Relaxed structures: NbWAl10

Biaxial strain was applied to NbWAl10 in the (0001) plane. Positive strain is tensile. The atoms and the rest of the lattice relaxed, so that the only stress is the imposed one.

NbWAl10 (P312), -1.5% biaxial strain in the (0001) plane, relaxed in PBE (GPAW):
{"group": "P312", "cell": {"a": 4.882, "c": 9.041}, "sites": [["Al", "1a", 0, 0, 0], ["Al", "1b", 0, 0, 0.5], ["Al", "1c", "1/3", "2/3", 0], ["Al", "1f", "2/3", "1/3", 0.5], ["Al", "6l", 0.3367, 0.0048, 0.7514], ["Nb", "1d", "1/3", "2/3", 0.5], ["W", "1e", "2/3", "1/3", 0]]}

NbWAl10 (P312), -0.75% biaxial strain in the (0001) plane, relaxed in PBE (GPAW):
{"group": "P312", "cell": {"a": 4.919, "c": 9.01}, "sites": [["Al", "1a", 0, 0, 0], ["Al", "1b", 0, 0, 0.5], ["Al", "1c", "1/3", "2/3", 0], ["Al", "1f", "2/3", "1/3", 0.5], ["Al", "6l", 0.3373, 0.0051, 0.7515], ["Nb", "1d", "1/3", "2/3", 0.5], ["W", "1e", "2/3", "1/3", 0]]}

NbWAl10 (P312), +0.75% biaxial strain in the (0001) plane, relaxed in PBE (GPAW):
{"group": "P312", "cell": {"a": 4.994, "c": 8.943}, "sites": [["Al", "1a", 0, 0, 0], ["Al", "1b", 0, 0, 0.5], ["Al", "1c", "1/3", "2/3", 0], ["Al", "1f", "2/3", "1/3", 0.5], ["Al", "6l", 0.3393, 0.0057, 0.7515], ["Nb", "1d", "1/3", "2/3", 0.5], ["W", "1e", "2/3", "1/3", 0]]}

NbWAl10 (P312), +1.5% biaxial strain in the (0001) plane, relaxed in PBE (GPAW):
{"group": "P312", "cell": {"a": 5.031, "c": 8.905}, "sites": [["Al", "1a", 0, 0, 0], ["Al", "1b", 0, 0, 0.5], ["Al", "1c", "1/3", "2/3", 0], ["Al", "1f", "2/3", "1/3", 0.5], ["Al", "6l", 0.3406, 0.006, 0.7515], ["Nb", "1d", "1/3", "2/3", 0.5], ["W", "1e", "2/3", "1/3", 0]]}

NbWAl10 (P312), +1.5% biaxial strain in the (0001) plane, other dimensions held, relaxed in PBE (GPAW):
{"group": "P312", "cell": {"a": 5.031, "c": 8.978}, "sites": [["Al", "1a", 0, 0, 0], ["Al", "1b", 0, 0, 0.5], ["Al", "1c", "1/3", "2/3", 0], ["Al", "1f", "2/3", "1/3", 0.5], ["Al", "6l", 0.3404, 0.0058, 0.7516], ["Nb", "1d", "1/3", "2/3", 0.5], ["W", "1e", "2/3", "1/3", 0]]}
